Crystal record: Nb2Se5 (P2/m)

This crystal was built from Ta2O5 (Pmmn) by replacing Ta by Nb, then relaxing it anew from a structure of space group P2/m, then replacing O by Se.

Method
PBEsol: plane-wave DFT (Quantum ESPRESSO), gave the structure
SevenNet-0: machine-learned potential, relaxed for itself

Computing times, on virtual CPUs of a shared server
Method | k-points | One run
PBEsol (Quantum ESPRESSO) | 9×9×5 | 1.9 min on 8 CPUs
TPSS (VASP) | 9×9×5 | not given
SevenNet-0 | n/a | under 1 s on 1 CPU
One run is the wall time to compute the 7-atom cell from scratch, at fixed geometry with those k-points, plus any analysis of its bands, orbitals and charges, which differs between methods.

A machine-learned potential finds that this structure, once disturbed, distorts and gains at least 119 meV per atom. The relaxed crystal lies within 0.1 Å of the higher symmetry Cmmm. In a test of crystals so near a higher symmetry, about one in twenty had stopped over 1 meV per atom short of its minimum. The density of states is a broadened average over interpolated bands, and can be 20% or more from the value at the Fermi level itself.

Properties
Property | PBEsol | SevenNet-0
Formation energy (eV/atom) | −0.389 | −0.488
Volume per atom (Å³) | 27.45 | 29.96
Density of states at E_F (states/eV per atom) | 0.64 | n/a

It has no band gap in PBEsol, and the states at the Fermi level are mainly Se p and Nb d.

Stability
At 0 K, SevenNet-0 finds it unstable, with imaginary vibration at the zone centre (down to 34i cm⁻¹).

Structure
The crystal is monoclinic (P2/m). Its primitive cell in extended XYZ format, in Å:
7
Lattice="0 -1.3902 4.9054 4.9701 0 0 0 7.9861 -0.3734" pbc="T T T"
Se 2.485 5.756 2.964
Se 2.485 0.84 1.568
Se 0 6.393 0.494
Se 0 0.203 4.038
Se 0 3.298 2.266
Nb 0 5.666 2.936
Nb 0 0.93 1.596